Relaxed structures: CaZn5

The amount of Al in CaZn5 was varied, by putting it in place of one Zn atom (6-fold site) in cells of 36, 18 and 12 atoms. In each cell the atoms and the lattice relaxed.

CaZn5 (P6/mmm), relaxed in PBE (Quantum ESPRESSO):
{"group": "P6/mmm", "cell": {"a": 5.382, "c": 4.213}, "sites": [["Ca", "1a", 0, 0, 0], ["Zn", "2c", "1/3", "2/3", 0], ["Zn", "3g", 0, 0.5, 0.5]]}

Al substituting for Zn (6-fold site) in CaZn5 (P6/mmm), 3.33% Al, relaxed in PBEsol (VASP):
{"group": "R32", "cell": {"a": 9.177, "c": 24.934}, "sites": [["Al", "3a", 0, 0, 0], ["Ca", "9d", 0, 0.6615, 0], ["Ca", "9e", 0, 0.6662, 0.5], ["Zn", "3b", 0, 0, 0.5], ["Zn", "6c", 0, 0, 0.1671], ["Zn", "6c", 0, 0, 0.3333], ["Zn", "9d", 0, 0.3295, 0], ["Zn", "9e", 0, 0.3323, 0.5], ["Zn", "18f", 0.0003, 0.1674, 0.0842], ["Zn", "18f", 0.0006, 0.1668, 0.4166], ["Zn", "18f", 0.0009, 0.1672, 0.2501]]}

Al substituting for Zn (6-fold site) in CaZn5 (P6/mmm), 6.67% Al, relaxed in PBEsol (VASP):
{"group": "R32", "cell": {"a": 9.175, "c": 12.503}, "sites": [["Al", "3a", 0, 0, 0], ["Ca", "9d", 0, 0.6614, 0], ["Zn", "6c", 0, 0, 0.3342], ["Zn", "9d", 0, 0.329, 0], ["Zn", "9e", 0, 0.1668, 0.5], ["Zn", "18f", 0.0002, 0.1672, 0.1686]]}

Al substituting for Zn (6-fold site) in CaZn5 (P6/mmm), 10% Al, relaxed in PBEsol (VASP):
12
Lattice="5.3152 0 0 -2.6576 4.6031 0 0 0 8.3136" pbc="T T T"
Ca 0 0 0
Zn 2.658 1.534 0
Al 0 3.069 0
Zn 2.658 0.004 2.095
Zn 1.333 2.299 2.095
Zn 3.983 2.299 2.095
Ca 0 0 4.157
Zn 2.658 1.534 4.157
Zn 0 3.069 4.157
Zn 2.658 0.004 6.218
Zn 1.333 2.299 6.218
Zn 3.983 2.299 6.218

Al substituting for Zn (6-fold site) in CaZn5 (P6/mmm), 10% Al, relaxed in PBE (Quantum ESPRESSO):
12
Lattice="5.4047 0 0 -2.7023 4.6806 0 0 0 8.4385" pbc="T T T"
Ca 0 0 0
Zn 2.702 1.56 0
Al 0 3.12 0
Zn 2.702 0.003 2.121
Zn 1.353 2.339 2.121
Zn 4.051 2.339 2.121
Ca 0 0 4.219
Zn 2.702 1.56 4.219
Zn 0 3.12 4.219
Zn 2.702 0.003 6.317
Zn 1.353 2.339 6.317
Zn 4.051 2.339 6.317
